Relaxed structures: NaCuHgSnSe4

Biaxial strain was applied to NaCuHgSnSe4 in the (110) plane. Positive strain is tensile. The atoms and the rest of the lattice relaxed, so that the only stress is the imposed one.

NaCuHgSnSe4 (I-4), relaxed in r2SCAN (our DFT code):
{"group": "I-4", "cell": {"a": 5.87, "c": 12.726}, "sites": [["Cu", "2d", 0, 0.5, 0.75], ["Hg", "2b", 0, 0, 0.5], ["Na", "2a", 0, 0, 0], ["Se", "8g", 0.2335, 0.7457, 0.6399], ["Sn", "2c", 0, 0.5, 0.25]]}

NaCuHgSnSe4 (I-4), relaxed in PBEsol (our DFT code):
{"group": "I-4", "cell": {"a": 5.822, "c": 12.705}, "sites": [["Cu", "2d", 0, 0.5, 0.75], ["Hg", "2b", 0, 0, 0.5], ["Na", "2a", 0, 0, 0], ["Se", "8g", 0.2293, 0.2562, 0.6398], ["Sn", "2c", 0, 0.5, 0.25]]}

NaCuHgSnSe4 (I-4), relaxed in optPBE-vdW (VASP):
{"group": "I-4", "cell": {"a": 5.954, "c": 12.974}, "sites": [["Cu", "2d", 0, 0.5, 0.75], ["Hg", "2b", 0, 0, 0.5], ["Na", "2a", 0, 0, 0], ["Se", "8g", 0.2353, 0.2577, 0.6393], ["Sn", "2c", 0, 0.5, 0.25]]}

NaCuHgSnSe4 (I-4), relaxed in r2SCAN+rVV10 (our DFT code):
{"group": "I-4", "cell": {"a": 5.826, "c": 12.692}, "sites": [["Cu", "2d", 0, 0.5, 0.75], ["Hg", "2b", 0, 0, 0.5], ["Na", "2a", 0, 0, 0], ["Se", "8g", 0.2335, 0.7442, 0.6394], ["Sn", "2c", 0, 0.5, 0.25]]}

NaCuHgSnSe4 (I-4), relaxed in HSE06 (VASP):
{"group": "I-4", "cell": {"a": 5.922, "c": 12.589}, "sites": [["Cu", "2d", 0, 0.5, 0.75], ["Hg", "2b", 0, 0, 0.5], ["Na", "2a", 0, 0, 0], ["Se", "8g", 0.2369, 0.2483, 0.6393], ["Sn", "2c", 0, 0.5, 0.25]]}

NaCuHgSnSe4 (I-4), relaxed in vdW-DF-C09 (SIESTA):
{"group": "I-4", "cell": {"a": 5.844, "c": 12.882}, "sites": [["Cu", "2d", 0, 0.5, 0.75], ["Hg", "2b", 0, 0, 0.5], ["Na", "2a", 0, 0, 0], ["Se", "8g", 0.2325, 0.741, 0.6376], ["Sn", "2c", 0, 0.5, 0.25]]}

NaCuHgSnSe4 (I-4), -2.4% biaxial strain in the (110) plane, relaxed in r2SCAN (our DFT code):
{"group": "C2", "cell": {"a": 8.102, "b": 12.42, "c": 5.849, "beta": 133.4}, "sites": [["Cu", "2b", 0, 0.2511, 0.5], ["Hg", "2a", 0, 0.5002, 0], ["Na", "2a", 0, 0.0055, 0], ["Se", "4c", 0.2375, 0.3587, 0.98], ["Se", "4c", 0.2466, 0.1369, 0.5154], ["Sn", "2b", 0, 0.7521, 0.5]]}

NaCuHgSnSe4 (I-4), -2.4% biaxial strain in the (110) plane, relaxed in PBEsol (our DFT code):
{"group": "C2", "cell": {"a": 8.035, "b": 12.4, "c": 5.793, "beta": 133.24}, "sites": [["Cu", "2b", 0, 0.2513, 0.5], ["Hg", "2a", 0, 0.499, 0], ["Na", "2a", 0, 0.0069, 0], ["Se", "4c", 0.2347, 0.3587, 0.9736], ["Se", "4c", 0.2463, 0.1367, 0.52], ["Sn", "2b", 0, 0.7521, 0.5]]}

NaCuHgSnSe4 (I-4), -2.4% biaxial strain in the (110) plane, relaxed in r2SCAN+rVV10 (our DFT code):
{"group": "C2", "cell": {"a": 8.04, "b": 12.39, "c": 5.805, "beta": 133.36}, "sites": [["Cu", "2b", 0, 0.2515, 0.5], ["Hg", "2a", 0, 0.5001, 0], ["Na", "2a", 0, 0.0056, 0], ["Se", "4c", 0.2377, 0.3589, 0.9785], ["Se", "4c", 0.2454, 0.1364, 0.5144], ["Sn", "2b", 0, 0.7521, 0.5]]}

NaCuHgSnSe4 (I-4), -2.4% biaxial strain in the (110) plane, relaxed in HSE06 (VASP):
{"group": "C2", "cell": {"a": 8.177, "b": 12.286, "c": 5.918, "beta": 133.33}, "sites": [["Cu", "2b", 0, 0.2508, 0.5], ["Hg", "2a", 0, 0.5004, 0], ["Na", "2a", 0, 0.0063, 0], ["Se", "4c", 0.2419, 0.359, 0.9913], ["Se", "4c", 0.2479, 0.6364, 0.4816], ["Sn", "2b", 0, 0.7519, 0.5]]}

NaCuHgSnSe4 (I-4), -2.4% biaxial strain in the (110) plane, relaxed in vdW-DF-C09 (SIESTA):
{"group": "C2", "cell": {"a": 8.067, "b": 12.573, "c": 5.785, "beta": 132.71}, "sites": [["Cu", "2b", 0, 0.2512, 0.5], ["Hg", "2a", 0, 0.4974, 0], ["Na", "2a", 0, 0.0091, 0], ["Se", "4c", 0.2393, 0.3604, 0.9727], ["Se", "4c", 0.2463, 0.1344, 0.5184], ["Sn", "2b", 0, 0.7526, 0.5]]}

NaCuHgSnSe4 (I-4), -1.2% biaxial strain in the (110) plane, relaxed in r2SCAN (our DFT code):
{"group": "C2", "cell": {"a": 8.202, "b": 12.573, "c": 5.858, "beta": 134.23}, "sites": [["Cu", "2b", 0, 0.2505, 0.5], ["Hg", "2a", 0, 0.4999, 0], ["Na", "2a", 0, 0.0027, 0], ["Se", "4c", 0.2355, 0.3595, 0.9794], ["Se", "4c", 0.2463, 0.1385, 0.514], ["Sn", "2b", 0, 0.751, 0.5]]}

NaCuHgSnSe4 (I-4), -1.2% biaxial strain in the (110) plane, relaxed in PBEsol (our DFT code):
{"group": "C2", "cell": {"a": 8.134, "b": 12.552, "c": 5.808, "beta": 134.17}, "sites": [["Cu", "2b", 0, 0.2506, 0.5], ["Hg", "2a", 0, 0.4995, 0], ["Na", "2a", 0, 0.0032, 0], ["Se", "4c", 0.2318, 0.3595, 0.9733], ["Se", "4c", 0.2449, 0.1383, 0.5171], ["Sn", "2b", 0, 0.751, 0.5]]}

NaCuHgSnSe4 (I-4), -1.2% biaxial strain in the (110) plane, relaxed in r2SCAN+rVV10 (our DFT code):
{"group": "C2", "cell": {"a": 8.139, "b": 12.543, "c": 5.814, "beta": 134.21}, "sites": [["Cu", "2b", 0, 0.2508, 0.5], ["Hg", "2a", 0, 0.5, 0], ["Na", "2a", 0, 0.0027, 0], ["Se", "4c", 0.2356, 0.3598, 0.9781], ["Se", "4c", 0.2447, 0.138, 0.5125], ["Sn", "2b", 0, 0.7509, 0.5]]}

NaCuHgSnSe4 (I-4), -1.2% biaxial strain in the (110) plane, relaxed in HSE06 (VASP):
{"group": "C2", "cell": {"a": 8.278, "b": 12.437, "c": 5.925, "beta": 134.13}, "sites": [["Cu", "2b", 0, 0.2506, 0.5], ["Hg", "2a", 0, 0.5002, 0], ["Na", "2a", 0, 0.0031, 0], ["Se", "4c", 0.2394, 0.3598, 0.9902], ["Se", "4c", 0.248, 0.6378, 0.4831], ["Sn", "2b", 0, 0.7509, 0.5]]}

NaCuHgSnSe4 (I-4), -1.2% biaxial strain in the (110) plane, relaxed in vdW-DF-C09 (SIESTA):
{"group": "C2", "cell": {"a": 8.165, "b": 12.727, "c": 5.813, "beta": 133.89}, "sites": [["Cu", "2b", 0, 0.2506, 0.5], ["Hg", "2a", 0, 0.4988, 0], ["Na", "2a", 0, 0.0043, 0], ["Se", "4c", 0.2357, 0.3615, 0.9731], ["Se", "4c", 0.2435, 0.1361, 0.5132], ["Sn", "2b", 0, 0.7512, 0.5]]}

NaCuHgSnSe4 (I-4), +1.2% biaxial strain in the (110) plane, relaxed in r2SCAN (our DFT code):
{"group": "C2", "cell": {"a": 8.218, "b": 12.879, "c": 5.868, "beta": 134.29}, "sites": [["Cu", "2b", 0, 0.7495, 0.5], ["Hg", "2a", 0, 0.5, 0], ["Na", "2a", 0, 0.9977, 0], ["Se", "4c", 0.2347, 0.6411, 0.9802], ["Se", "4c", 0.2472, 0.8606, 0.5156], ["Sn", "2b", 0, 0.2492, 0.5]]}

NaCuHgSnSe4 (I-4), +1.2% biaxial strain in the (110) plane, relaxed in PBEsol (our DFT code):
{"group": "C2", "cell": {"a": 8.142, "b": 12.857, "c": 5.813, "beta": 134.22}, "sites": [["Cu", "2b", 0, 0.7494, 0.5], ["Hg", "2a", 0, 0.5004, 0], ["Na", "2a", 0, 0.9972, 0], ["Se", "4c", 0.2307, 0.6411, 0.9737], ["Se", "4c", 0.2458, 0.8608, 0.5188], ["Sn", "2b", 0, 0.2492, 0.5]]}

NaCuHgSnSe4 (I-4), +1.2% biaxial strain in the (110) plane, relaxed in r2SCAN+rVV10 (our DFT code):
{"group": "C2", "cell": {"a": 8.151, "b": 12.847, "c": 5.821, "beta": 134.27}, "sites": [["Cu", "2b", 0, 0.7493, 0.5], ["Hg", "2a", 0, 0.5, 0], ["Na", "2a", 0, 0.9977, 0], ["Se", "4c", 0.2348, 0.6408, 0.9787], ["Se", "4c", 0.2457, 0.8611, 0.5141], ["Sn", "2b", 0, 0.2492, 0.5]]}

NaCuHgSnSe4 (I-4), +1.2% biaxial strain in the (110) plane, relaxed in HSE06 (VASP):
{"group": "C2", "cell": {"a": 8.312, "b": 12.739, "c": 5.931, "beta": 134.37}, "sites": [["Cu", "2b", 0, 0.7498, 0.5], ["Hg", "2a", 0, 0.4997, 0], ["Na", "2a", 0, 0.998, 0], ["Se", "4c", 0.2381, 0.6404, 0.9908], ["Se", "4c", 0.2468, 0.3612, 0.4821], ["Sn", "2b", 0, 0.2493, 0.5]]}

NaCuHgSnSe4 (I-4), +1.2% biaxial strain in the (110) plane, relaxed in vdW-DF-C09 (SIESTA):
{"group": "C2", "cell": {"a": 8.161, "b": 13.036, "c": 5.813, "beta": 134.0}, "sites": [["Cu", "2b", 0, 0.7493, 0.5], ["Hg", "2a", 0, 0.5011, 0], ["Na", "2a", 0, 0.9962, 0], ["Se", "4c", 0.2347, 0.639, 0.9735], ["Se", "4c", 0.244, 0.8632, 0.5146], ["Sn", "2b", 0, 0.2491, 0.5]]}

NaCuHgSnSe4 (I-4), +2.4% biaxial strain in the (110) plane, relaxed in r2SCAN (our DFT code):
{"group": "C2", "cell": {"a": 8.143, "b": 13.031, "c": 5.872, "beta": 133.63}, "sites": [["Cu", "2b", 0, 0.7492, 0.5], ["Hg", "2a", 0, 0.5, 0], ["Na", "2a", 0, 0.9957, 0], ["Se", "4c", 0.2359, 0.6423, 0.9816], ["Se", "4c", 0.2487, 0.861, 0.5187], ["Sn", "2b", 0, 0.2485, 0.5]]}

NaCuHgSnSe4 (I-4), +2.4% biaxial strain in the (110) plane, relaxed in PBEsol (our DFT code):
{"group": "C2", "cell": {"a": 8.061, "b": 13.01, "c": 5.811, "beta": 133.5}, "sites": [["Cu", "2b", 0, 0.7487, 0.5], ["Hg", "2a", 0, 0.5007, 0], ["Na", "2a", 0, 0.9949, 0], ["Se", "4c", 0.2321, 0.6423, 0.9746], ["Se", "4c", 0.2475, 0.8612, 0.5227], ["Sn", "2b", 0, 0.2485, 0.5]]}

NaCuHgSnSe4 (I-4), +2.4% biaxial strain in the (110) plane, relaxed in optPBE-vdW (VASP):
{"group": "C2", "cell": {"a": 8.254, "b": 13.288, "c": 5.949, "beta": 133.56}, "sites": [["Cu", "2b", 0, 0.749, 0.5], ["Hg", "2a", 0, 0.5003, 0], ["Na", "2a", 0, 0.9955, 0], ["Se", "4c", 0.2381, 0.6417, 0.9797], ["Se", "4c", 0.2452, 0.8616, 0.5134], ["Sn", "2b", 0, 0.2486, 0.5]]}

NaCuHgSnSe4 (I-4), +2.4% biaxial strain in the (110) plane, relaxed in r2SCAN+rVV10 (our DFT code):
{"group": "C2", "cell": {"a": 8.073, "b": 13.0, "c": 5.823, "beta": 133.59}, "sites": [["Cu", "2b", 0, 0.7487, 0.5], ["Hg", "2a", 0, 0.5, 0], ["Na", "2a", 0, 0.9957, 0], ["Se", "4c", 0.236, 0.642, 0.98], ["Se", "4c", 0.2472, 0.8616, 0.5174], ["Sn", "2b", 0, 0.2486, 0.5]]}

NaCuHgSnSe4 (I-4), +2.4% biaxial strain in the (110) plane, relaxed in HSE06 (VASP):
{"group": "C2", "cell": {"a": 8.234, "b": 12.89, "c": 5.934, "beta": 133.71}, "sites": [["Cu", "2b", 0, 0.7498, 0.5], ["Hg", "2a", 0, 0.4997, 0], ["Na", "2a", 0, 0.9958, 0], ["Se", "4c", 0.2399, 0.6414, 0.9933], ["Se", "4c", 0.2453, 0.3616, 0.4788], ["Sn", "2b", 0, 0.2486, 0.5]]}

NaCuHgSnSe4 (I-4), +2.4% biaxial strain in the (110) plane, relaxed in vdW-DF-C09 (SIESTA):
{"group": "C2", "cell": {"a": 8.068, "b": 13.191, "c": 5.797, "beta": 133.13}, "sites": [["Cu", "2b", 0, 0.7483, 0.5], ["Hg", "2a", 0, 0.5016, 0], ["Na", "2a", 0, 0.9934, 0], ["Se", "4c", 0.2365, 0.6402, 0.9742], ["Se", "4c", 0.2461, 0.8639, 0.5193], ["Sn", "2b", 0, 0.2485, 0.5]]}

NaCuHgSnSe4 (I-4), +2.4% biaxial strain in the (110) plane, other dimensions held, relaxed in r2SCAN (our DFT code):
{"group": "C2", "cell": {"a": 8.302, "b": 13.031, "c": 5.941, "beta": 134.32}, "sites": [["Cu", "2b", 0, 0.7499, 0.5], ["Hg", "2a", 0, 0.5, 0], ["Na", "2a", 0, 0.9976, 0], ["Se", "4c", 0.2343, 0.6419, 0.9824], ["Se", "4c", 0.2495, 0.8598, 0.5185], ["Sn", "2b", 0, 0.2491, 0.5]]}

NaCuHgSnSe4 (I-4), +2.4% biaxial strain in the (110) plane, other dimensions held, relaxed in PBEsol (our DFT code):
{"group": "C2", "cell": {"a": 8.233, "b": 13.01, "c": 5.892, "beta": 134.32}, "sites": [["Cu", "2b", 0, 0.7505, 0.5], ["Hg", "2a", 0, 0.4998, 0], ["Na", "2a", 0, 0.0025, 0], ["Se", "4c", 0.2262, 0.6402, 0.4783], ["Se", "4c", 0.2458, 0.858, 0.9755], ["Sn", "2b", 0, 0.2508, 0.5]]}

NaCuHgSnSe4 (I-4), +2.4% biaxial strain in the (110) plane, other dimensions held, relaxed in r2SCAN+rVV10 (our DFT code):
{"group": "C2", "cell": {"a": 8.238, "b": 13.0, "c": 5.895, "beta": 134.32}, "sites": [["Cu", "2b", 0, 0.7505, 0.5], ["Hg", "2a", 0, 0.5001, 0], ["Na", "2a", 0, 0.0023, 0], ["Se", "4c", 0.231, 0.6397, 0.483], ["Se", "4c", 0.2466, 0.8584, 0.9807], ["Sn", "2b", 0, 0.2508, 0.5]]}

NaCuHgSnSe4 (I-4), +2.4% biaxial strain in the (110) plane, other dimensions held, relaxed in HSE06 (VASP):
{"group": "C2", "cell": {"a": 8.379, "b": 12.89, "c": 5.996, "beta": 134.32}, "sites": [["Cu", "2b", 0, 0.7497, 0.5], ["Hg", "2a", 0, 0.5003, 0], ["Na", "2a", 0, 0.0023, 0], ["Se", "4c", 0.2349, 0.6394, 0.4789], ["Se", "4c", 0.2445, 0.359, 0.0062], ["Sn", "2b", 0, 0.2509, 0.5]]}

NaCuHgSnSe4 (I-4), +2.4% biaxial strain in the (110) plane, other dimensions held, relaxed in vdW-DF-C09 (SIESTA):
{"group": "C2", "cell": {"a": 8.264, "b": 13.191, "c": 5.914, "beta": 134.32}, "sites": [["Cu", "2b", 0, 0.7508, 0.5], ["Hg", "2a", 0, 0.4995, 0], ["Na", "2a", 0, 0.003, 0], ["Se", "4c", 0.2288, 0.6377, 0.4832], ["Se", "4c", 0.2427, 0.8603, 0.9756], ["Sn", "2b", 0, 0.2507, 0.5]]}
